Relaxed structures: WMo3Se6Te2

One point defect at a time was put into WMo3Se6Te2: W-on-Mo antisite (site 1 of 3); Te vacancy (site 2 of 2). The perfect cell has 36 atoms. Its lattice was held, and the atoms relaxed.

WMo3Se6Te2 (P3m1), relaxed in PBE+D3(BJ) (GPAW):
{"group": "P3m1", "cell": {"a": 3.327, "c": 25.95}, "sites": [["Mo", "1a", 0, 0, 0.6145], ["Mo", "1c", "2/3", "1/3", 0.3722], ["Mo", "1c", "2/3", "1/3", 0.8851], ["Se", "1a", 0, 0, 0.3084], ["Se", "1a", 0, 0, 0.436], ["Se", "1a", 0, 0, 0.9484], ["Se", "1c", "2/3", "1/3", 0.0639], ["Se", "1c", "2/3", "1/3", 0.1924], ["Se", "1c", "2/3", "1/3", 0.5512], ["Te", "1a", 0, 0, 0.8122], ["Te", "1c", "2/3", "1/3", 0.6874], ["W", "1a", 0, 0, 0.1282]]}

A neutral W-on-Mo antisite (site 1 of 3) in WMo3Se6Te2 (P3m1), 36-atom cell, relaxed in PBE+D3(BJ) (GPAW):
{"group": "P31m", "cell": {"a": 5.762, "c": 25.95}, "sites": [["Mo", "2b", "1/3", "2/3", 0.3853], ["Mo", "3c", 0, 0.3333, 0.1148], ["Mo", "3c", 0, 0.3333, 0.6279], ["Se", "1a", 0, 0, 0.0515], ["Se", "1a", 0, 0, 0.5641], ["Se", "1a", 0, 0, 0.6917], ["Se", "2b", "1/3", "2/3", 0.0516], ["Se", "2b", "1/3", "2/3", 0.5641], ["Se", "2b", "1/3", "2/3", 0.6917], ["Se", "3c", 0, "1/3", 0.8076], ["Se", "3c", 0, 0.3333, 0.9361], ["Se", "3c", 0, 0.3338, 0.4489], ["Te", "1a", 0, 0, 0.1877], ["Te", "2b", "1/3", "2/3", 0.1877], ["Te", "3c", 0, 0.3341, 0.3124], ["W", "1a", 0, 0, 0.3858], ["W", "1a", 0, 0, 0.8718], ["W", "2b", "1/3", "2/3", 0.8718]]}

A neutral Te vacancy (site 2 of 2) in WMo3Se6Te2 (P3m1), 36-atom cell, relaxed in PBE+D3(BJ) (GPAW):
{"group": "P31m", "cell": {"a": 5.762, "c": 25.95}, "sites": [["Mo", "1a", 0, 0, 0.1147], ["Mo", "1a", 0, 0, 0.6281], ["Mo", "2b", "1/3", "2/3", 0.1154], ["Mo", "2b", "1/3", "2/3", 0.6281], ["Mo", "3c", 0, 0.6761, 0.3847], ["Se", "1a", 0, 0, 0.4485], ["Se", "1a", 0, 0, 0.8078], ["Se", "1a", 0, 0, 0.9364], ["Se", "2b", "1/3", "2/3", 0.4471], ["Se", "2b", "1/3", "2/3", 0.8078], ["Se", "2b", "1/3", "2/3", 0.9363], ["Se", "3c", 0, 0.6659, 0.0519], ["Se", "3c", 0, 0.6666, 0.5642], ["Se", "3c", 0, 0.6667, 0.6919], ["Te", "2b", "1/3", "2/3", 0.3118], ["Te", "3c", 0, 0.6684, 0.1881], ["W", "3c", 0, 0.6667, 0.8721]]}
